Relaxed structures: W2SnS5Te

In W2SnS5Te, a fraction x of the S atoms was replaced by Se. Every composition used one cell of 9 atoms with 5 of these sites, and the atoms and the lattice relaxed.

W2SnS5Te (Cm), relaxed in optPBE-vdW (VASP):
{"group": "Cm", "cell": {"a": 17.575, "b": 3.391, "c": 7.29, "beta": 108.07}, "sites": [["S", "2a", 0.0995, 0.5, 0.9726], ["S", "2a", 0.1543, 0, 0.5658], ["S", "2a", 0.361, 0.5, 0.9409], ["S", "2a", 0.4697, 0.5, 0.666], ["S", "2a", 0.4966, 0, 0.258], ["Sn", "2a", 0.3568, 0, 0.663], ["Te", "2a", 0.2543, 0, 0.2499], ["W", "2a", 0.0069, 0, 0.0208], ["W", "2a", 0.1381, 0.5, 0.3194]]}

W2SnSeS4Te (Cm), relaxed in rVV10 (our DFT code):
{"group": "Cm", "cell": {"a": 16.902, "b": 3.429, "c": 7.357, "beta": 105.57}, "sites": [["S", "2a", 0.0072, 0.5, 0.7459], ["S", "2a", 0.03, 0, 0.3288], ["S", "2a", 0.1451, 0, 0.0518], ["S", "2a", 0.3496, 0.5, 0.4417], ["Se", "2a", 0.3904, 0, 0.042], ["Sn", "2a", 0.1477, 0.5, 0.3296], ["Te", "2a", 0.2369, 0.5, 0.7417], ["W", "2a", 0.3608, 0, 0.6825], ["W", "2a", 0.4949, 0.5, 0.9794]]}

W2SnSe3S2Te (Cm), relaxed in rVV10 (our DFT code):
{"group": "Cm", "cell": {"a": 17.068, "b": 3.485, "c": 7.533, "beta": 106.25}, "sites": [["S", "2a", 0.4712, 0.5, 0.6772], ["S", "2a", 0.4938, 0, 0.2447], ["Se", "2a", 0.11, 0.5, 0.9599], ["Se", "2a", 0.1502, 0, 0.5674], ["Se", "2a", 0.3491, 0.5, 0.9465], ["Sn", "2a", 0.3544, 0, 0.6643], ["Te", "2a", 0.2624, 0, 0.2639], ["W", "2a", 0.0075, 0, 0.0211], ["W", "2a", 0.139, 0.5, 0.3114]]}

W2SnSe3S2Te (Cm), relaxed in optPBE-vdW (VASP):
{"group": "Cm", "cell": {"a": 17.547, "b": 3.471, "c": 7.592, "beta": 108.17}, "sites": [["S", "2a", 0.4684, 0.5, 0.6768], ["S", "2a", 0.497, 0, 0.2424], ["Se", "2a", 0.1071, 0.5, 0.9619], ["Se", "2a", 0.1515, 0, 0.5674], ["Se", "2a", 0.3532, 0.5, 0.9438], ["Sn", "2a", 0.3554, 0, 0.665], ["Te", "2a", 0.2578, 0, 0.2665], ["W", "2a", 0.0081, 0, 0.0201], ["W", "2a", 0.1389, 0.5, 0.3127]]}

W2SnSe3S2Te (Cm), relaxed in optB88-vdW (CP2K):
{"group": "Cm", "cell": {"a": 17.468, "b": 3.485, "c": 7.522, "beta": 106.96}, "sites": [["S", "2a", 0.4707, 0.5, 0.6777], ["S", "2a", 0.4968, 0, 0.2441], ["Se", "2a", 0.1071, 0.5, 0.9601], ["Se", "2a", 0.149, 0, 0.5658], ["Se", "2a", 0.354, 0.5, 0.9506], ["Sn", "2a", 0.356, 0, 0.6649], ["Te", "2a", 0.258, 0, 0.2621], ["W", "2a", 0.0076, 0, 0.0197], ["W", "2a", 0.1382, 0.5, 0.3117]]}

W2SnSe4STe (Cm), relaxed in rVV10 (our DFT code):
{"group": "Cm", "cell": {"a": 17.298, "b": 3.505, "c": 7.554, "beta": 106.22}, "sites": [["S", "2a", 0.4967, 0, 0.2478], ["Se", "2a", 0.1088, 0.5, 0.9609], ["Se", "2a", 0.1512, 0, 0.5676], ["Se", "2a", 0.3535, 0.5, 0.9572], ["Se", "2a", 0.471, 0.5, 0.6625], ["Sn", "2a", 0.3475, 0, 0.6644], ["Te", "2a", 0.2604, 0, 0.2604], ["W", "2a", 0.0086, 0, 0.0241], ["W", "2a", 0.1399, 0.5, 0.3116]]}

W2SnSe5Te (Cm), relaxed in rVV10 (our DFT code):
{"group": "Cm", "cell": {"a": 17.276, "b": 3.536, "c": 7.595, "beta": 106.29}, "sites": [["Se", "2a", 0.1081, 0.5, 0.9641], ["Se", "2a", 0.1544, 0, 0.5674], ["Se", "2a", 0.3521, 0.5, 0.9473], ["Se", "2a", 0.4723, 0.5, 0.6634], ["Se", "2a", 0.4913, 0, 0.2625], ["Sn", "2a", 0.3481, 0, 0.6594], ["Te", "2a", 0.2611, 0, 0.2567], ["W", "2a", 0.0078, 0, 0.0226], ["W", "2a", 0.1421, 0.5, 0.3131]]}

W2SnSe5Te (Cm), relaxed in optPBE-vdW (VASP):
{"group": "Cm", "cell": {"a": 17.652, "b": 3.522, "c": 7.682, "beta": 108.11}, "sites": [["Se", "2a", 0.106, 0.5, 0.9678], ["Se", "2a", 0.1555, 0, 0.5664], ["Se", "2a", 0.3548, 0.5, 0.9422], ["Se", "2a", 0.4703, 0.5, 0.6647], ["Se", "2a", 0.4937, 0, 0.2585], ["Sn", "2a", 0.3496, 0, 0.6597], ["Te", "2a", 0.2575, 0, 0.261], ["W", "2a", 0.0081, 0, 0.0216], ["W", "2a", 0.1419, 0.5, 0.3147]]}

W2SnSe5Te (Cm), relaxed in optB88-vdW (CP2K):
{"group": "Cm", "cell": {"a": 17.577, "b": 3.53, "c": 7.66, "beta": 106.92}, "sites": [["Se", "2a", 0.1058, 0.5, 0.9669], ["Se", "2a", 0.1535, 0, 0.5627], ["Se", "2a", 0.3558, 0.5, 0.9508], ["Se", "2a", 0.4717, 0.5, 0.6667], ["Se", "2a", 0.4941, 0, 0.2599], ["Sn", "2a", 0.3486, 0, 0.6599], ["Te", "2a", 0.2585, 0, 0.256], ["W", "2a", 0.0072, 0, 0.0207], ["W", "2a", 0.1422, 0.5, 0.3129]]}
